Relaxed structures: ZrIr5P

One point defect at a time was put into ZrIr5P: P vacancy; Ir-on-Zr antisite. The perfect cell has 28 atoms. Its lattice was held, and the atoms relaxed.

A neutral P vacancy in ZrIr5P (P4/mmm), 28-atom cell, relaxed in r2SCAN:
{"group": "I4/mmm", "cell": {"a": 7.909, "c": 13.447}, "sites": [["Ir", "4d", 0, 0.5, 0.25], ["Ir", "4e", 0, 0, 0.2525], ["Ir", "16n", 0, 0.2431, 0.3995], ["Ir", "16n", 0, 0.2509, 0.1024], ["P", "2a", 0, 0, 0], ["P", "4c", 0, 0.5, 0], ["Zr", "8f", 0.25, 0.25, 0.25]]}

A neutral P vacancy in ZrIr5P (P4/mmm), 28-atom cell, relaxed in PBEsol:
{"group": "I4/mmm", "cell": {"a": 7.875, "c": 13.377}, "sites": [["Ir", "4d", 0, 0.5, 0.25], ["Ir", "4e", 0, 0, 0.2518], ["Ir", "16n", 0, 0.2423, 0.3996], ["Ir", "16n", 0, 0.251, 0.1026], ["P", "2a", 0, 0, 0], ["P", "4c", 0, 0.5, 0], ["Zr", "8f", 0.25, 0.25, 0.25]]}

A neutral Ir-on-Zr antisite in ZrIr5P (P4/mmm), 28-atom cell, relaxed in r2SCAN:
{"group": "I4/mmm", "cell": {"a": 7.909, "c": 13.447}, "sites": [["Ir", "2a", 0, 0, 0], ["Ir", "8h", 0.2481, 0.2481, 0], ["Ir", "16n", 0, 0.2419, 0.1431], ["Ir", "16n", 0, 0.2516, 0.351], ["P", "8f", 0.25, 0.25, 0.25], ["Zr", "2b", 0, 0, 0.5], ["Zr", "4c", 0, 0.5, 0]]}

A neutral Ir-on-Zr antisite in ZrIr5P (P4/mmm), 28-atom cell, relaxed in PBEsol:
{"group": "I4/mmm", "cell": {"a": 7.875, "c": 13.377}, "sites": [["Ir", "2a", 0, 0, 0], ["Ir", "8h", 0.2481, 0.2481, 0], ["Ir", "16n", 0, 0.2423, 0.1431], ["Ir", "16n", 0, 0.2516, 0.3514], ["P", "8f", 0.25, 0.25, 0.25], ["Zr", "2b", 0, 0, 0.5], ["Zr", "4c", 0, 0.5, 0]]}
